Relaxed structures: InGa2Sb3

In InGa2Sb3, every Sb atom was replaced by As or Bi. Each began in the structure of InGa2Sb3, and the atoms and the lattice relaxed within its symmetry.

InGa2Sb3 (I-4m2), relaxed in r2SCAN (our DFT code):
{"group": "I-4m2", "cell": {"a": 4.429, "c": 18.898}, "sites": [["Ga", "4e", 0, 0, 0.3297], ["In", "2a", 0, 0, 0], ["Sb", "2d", 0, 0.5, 0.75], ["Sb", "4f", 0, 0.5, 0.0911]]}

InGa2Sb3 (I-4m2), relaxed in SG4 (VASP):
{"group": "I-4m2", "cell": {"a": 4.405, "c": 18.78}, "sites": [["Ga", "4e", 0, 0, 0.3297], ["In", "2a", 0, 0, 0], ["Sb", "2d", 0, 0.5, 0.75], ["Sb", "4f", 0, 0.5, 0.0911]]}

InGa2Sb3 (I-4m2), relaxed in BLYP (SIESTA):
{"group": "I-4m2", "cell": {"a": 4.612, "c": 19.635}, "sites": [["Ga", "4e", 0, 0, 0.3301], ["In", "2a", 0, 0, 0], ["Sb", "2d", 0, 0.5, 0.75], ["Sb", "4f", 0, 0.5, 0.0903]]}

InGa2As3 (I-4m2), relaxed in r2SCAN (our DFT code) (doubtful: two programs disagree under PBEsol):
{"group": "I-4m2", "cell": {"a": 4.102, "c": 17.536}, "sites": [["As", "2d", 0, 0.5, 0.75], ["As", "4f", 0, 0.5, 0.0922], ["Ga", "4e", 0, 0, 0.3293], ["In", "2a", 0, 0, 0]]}

InGa2As3 (I-4m2), relaxed in SG4 (VASP):
{"group": "I-4m2", "cell": {"a": 4.089, "c": 17.471}, "sites": [["As", "2d", 0, 0.5, 0.75], ["As", "4f", 0, 0.5, 0.0923], ["Ga", "4e", 0, 0, 0.3292], ["In", "2a", 0, 0, 0]]}

InGa2As3 (I-4m2), relaxed in BLYP (SIESTA):
{"group": "I-4m2", "cell": {"a": 4.264, "c": 18.181}, "sites": [["As", "2d", 0, 0.5, 0.75], ["As", "4f", 0, 0.5, 0.0914], ["Ga", "4e", 0, 0, 0.3296], ["In", "2a", 0, 0, 0]]}

InGa2Bi3 (I-4m2), relaxed in r2SCAN (our DFT code):
{"group": "I-4m2", "cell": {"a": 4.582, "c": 19.53}, "sites": [["Bi", "2d", 0, 0.5, 0.75], ["Bi", "4f", 0, 0.5, 0.0907], ["Ga", "4e", 0, 0, 0.3299], ["In", "2a", 0, 0, 0]]}

InGa2Bi3 (I-4m2), relaxed in PBEsol (our DFT code):
{"group": "I-4m2", "cell": {"a": 4.563, "c": 19.458}, "sites": [["Bi", "2d", 0, 0.5, 0.75], ["Bi", "4f", 0, 0.5, 0.0907], ["Ga", "4e", 0, 0, 0.3299], ["In", "2a", 0, 0, 0]]}

InGa2Bi3 (I-4m2), relaxed in SG4 (VASP):
{"group": "I-4m2", "cell": {"a": 4.556, "c": 19.437}, "sites": [["Bi", "2d", 0, 0.5, 0.75], ["Bi", "4f", 0, 0.5, 0.0909], ["Ga", "4e", 0, 0, 0.3298], ["In", "2a", 0, 0, 0]]}

InGa2Bi3 (I-4m2), relaxed in BLYP (SIESTA):
{"group": "I-4m2", "cell": {"a": 4.78, "c": 20.378}, "sites": [["Bi", "2d", 0, 0.5, 0.75], ["Bi", "4f", 0, 0.5, 0.0901], ["Ga", "4e", 0, 0, 0.3302], ["In", "2a", 0, 0, 0]]}

InGa2Bi3 (I-4m2), held on the lattice of InGa2Sb3, relaxed in r2SCAN (our DFT code):
{"group": "I-4m2", "cell": {"a": 4.435, "c": 18.853}, "sites": [["Bi", "2d", 0, 0.5, 0.75], ["Bi", "4f", 0, 0.5, 0.0912], ["Ga", "4e", 0, 0, 0.3297], ["In", "2a", 0, 0, 0]]}

InGa2Bi3 (I-4m2), held on the lattice of InGa2Sb3, relaxed in PBEsol (our DFT code):
{"group": "I-4m2", "cell": {"a": 4.42, "c": 18.746}, "sites": [["Bi", "2d", 0, 0.5, 0.75], ["Bi", "4f", 0, 0.5, 0.0912], ["Ga", "4e", 0, 0, 0.3297], ["In", "2a", 0, 0, 0]]}

InGa2Bi3 (I-4m2), held on the lattice of InGa2Sb3, relaxed in SG4 (VASP):
{"group": "I-4m2", "cell": {"a": 4.413, "c": 18.722}, "sites": [["Bi", "2d", 0, 0.5, 0.75], ["Bi", "4f", 0, 0.5, 0.0913], ["Ga", "4e", 0, 0, 0.3296], ["In", "2a", 0, 0, 0]]}

InGa2Bi3 (I-4m2), held on the lattice of InGa2Sb3, relaxed in BLYP (SIESTA):
{"group": "I-4m2", "cell": {"a": 4.62, "c": 19.58}, "sites": [["Bi", "2d", 0, 0.5, 0.75], ["Bi", "4f", 0, 0.5, 0.0905], ["Ga", "4e", 0, 0, 0.33], ["In", "2a", 0, 0, 0]]}
